Relaxed structures: TaVMo6

In TaVMo6, one Ta atom in 4 was replaced by Sc, Nb or Hf. All runs used one cell of 32 atoms, in which the atoms and the lattice relaxed.

Sc substituting for Ta in TaVMo6 (P4/mmm), 1 in 4, relaxed in r2SCAN:
{"group": "I4/mmm", "cell": {"a": 8.903, "c": 12.608}, "sites": [["Mo", "4d", 0, 0.5, 0.25], ["Mo", "4e", 0, 0, 0.2496], ["Mo", "8h", 0.2494, 0.2494, 0], ["Mo", "16n", 0, 0.2493, 0.373], ["Mo", "16n", 0, 0.2523, 0.1289], ["Sc", "2a", 0, 0, 0], ["Ta", "2b", 0, 0, 0.5], ["Ta", "4c", 0, 0.5, 0], ["V", "8f", 0.25, 0.25, 0.25]]}

Sc substituting for Ta in TaVMo6 (P4/mmm), 1 in 4, relaxed in PBEsol:
{"group": "I4/mmm", "cell": {"a": 8.843, "c": 12.524}, "sites": [["Mo", "4d", 0, 0.5, 0.25], ["Mo", "4e", 0, 0, 0.2496], ["Mo", "8h", 0.2494, 0.2494, 0], ["Mo", "16n", 0, 0.2494, 0.3729], ["Mo", "16n", 0, 0.2519, 0.1287], ["Sc", "2a", 0, 0, 0], ["Ta", "2b", 0, 0, 0.5], ["Ta", "4c", 0, 0.5, 0], ["V", "8f", 0.25, 0.25, 0.25]]}

Sc substituting for Ta in TaVMo6 (P4/mmm), 1 in 4, relaxed in r2SCAN+SOC:
{"group": "I4/mmm", "cell": {"a": 8.903, "c": 12.609}, "sites": [["Mo", "4d", 0, 0.5, 0.25], ["Mo", "4e", 0, 0, 0.2496], ["Mo", "8h", 0.2494, 0.2494, 0], ["Mo", "16n", 0, 0.2493, 0.373], ["Mo", "16n", 0, 0.2523, 0.1289], ["Sc", "2a", 0, 0, 0], ["Ta", "2b", 0, 0, 0.5], ["Ta", "4c", 0, 0.5, 0], ["V", "8f", 0.25, 0.25, 0.25]]}

Nb substituting for Ta in TaVMo6 (P4/mmm), 1 in 4, relaxed in r2SCAN:
{"group": "I4/mmm", "cell": {"a": 8.897, "c": 12.591}, "sites": [["Mo", "4d", 0, 0.5, 0.25], ["Mo", "4e", 0, 0, 0.2503], ["Mo", "8h", 0.2496, 0.2496, 0.5], ["Mo", "16n", 0, 0.2497, 0.1273], ["Mo", "16n", 0, 0.2501, 0.3725], ["Nb", "2a", 0, 0, 0], ["Ta", "2b", 0, 0, 0.5], ["Ta", "4c", 0, 0.5, 0], ["V", "8f", 0.25, 0.25, 0.25]]}

Nb substituting for Ta in TaVMo6 (P4/mmm), 1 in 4, relaxed in PBEsol:
{"group": "I4/mmm", "cell": {"a": 8.84, "c": 12.51}, "sites": [["Mo", "4d", 0, 0.5, 0.25], ["Mo", "4e", 0, 0, 0.2503], ["Mo", "8h", 0.2497, 0.2497, 0.5], ["Mo", "16n", 0, 0.2496, 0.1273], ["Mo", "16n", 0, 0.2501, 0.3724], ["Nb", "2a", 0, 0, 0], ["Ta", "2b", 0, 0, 0.5], ["Ta", "4c", 0, 0.5, 0], ["V", "8f", 0.25, 0.25, 0.25]]}

Nb substituting for Ta in TaVMo6 (P4/mmm), 1 in 4, relaxed in r2SCAN+SOC:
{"group": "I4/mmm", "cell": {"a": 8.898, "c": 12.592}, "sites": [["Mo", "4d", 0, 0.5, 0.25], ["Mo", "4e", 0, 0, 0.2504], ["Mo", "8h", 0.2496, 0.2496, 0.5], ["Mo", "16n", 0, 0.2497, 0.1273], ["Mo", "16n", 0, 0.2501, 0.3725], ["Nb", "2a", 0, 0, 0], ["Ta", "2b", 0, 0, 0.5], ["Ta", "4c", 0, 0.5, 0], ["V", "8f", 0.25, 0.25, 0.25]]}

Hf substituting for Ta in TaVMo6 (P4/mmm), 1 in 4, relaxed in r2SCAN:
{"group": "I4/mmm", "cell": {"a": 8.91, "c": 12.615}, "sites": [["Hf", "2a", 0, 0, 0], ["Mo", "4d", 0, 0.5, 0.25], ["Mo", "4e", 0, 0, 0.2503], ["Mo", "8h", 0.2497, 0.2497, 0.5], ["Mo", "16n", 0, 0.2495, 0.3729], ["Mo", "16n", 0, 0.2521, 0.1287], ["Ta", "2b", 0, 0, 0.5], ["Ta", "4c", 0, 0.5, 0], ["V", "8f", 0.25, 0.25, 0.25]]}

Hf substituting for Ta in TaVMo6 (P4/mmm), 1 in 4, relaxed in PBEsol:
{"group": "I4/mmm", "cell": {"a": 8.851, "c": 12.533}, "sites": [["Hf", "2a", 0, 0, 0], ["Mo", "4d", 0, 0.5, 0.25], ["Mo", "4e", 0, 0, 0.2503], ["Mo", "8h", 0.2497, 0.2497, 0.5], ["Mo", "16n", 0, 0.2496, 0.3728], ["Mo", "16n", 0, 0.2519, 0.1286], ["Ta", "2b", 0, 0, 0.5], ["Ta", "4c", 0, 0.5, 0], ["V", "8f", 0.25, 0.25, 0.25]]}

Hf substituting for Ta in TaVMo6 (P4/mmm), 1 in 4, relaxed in r2SCAN+SOC:
{"group": "I4/mmm", "cell": {"a": 8.91, "c": 12.615}, "sites": [["Hf", "2a", 0, 0, 0], ["Mo", "4d", 0, 0.5, 0.25], ["Mo", "4e", 0, 0, 0.2503], ["Mo", "8h", 0.2497, 0.2497, 0.5], ["Mo", "16n", 0, 0.2495, 0.3729], ["Mo", "16n", 0, 0.2521, 0.1287], ["Ta", "2b", 0, 0, 0.5], ["Ta", "4c", 0, 0.5, 0], ["V", "8f", 0.25, 0.25, 0.25]]}
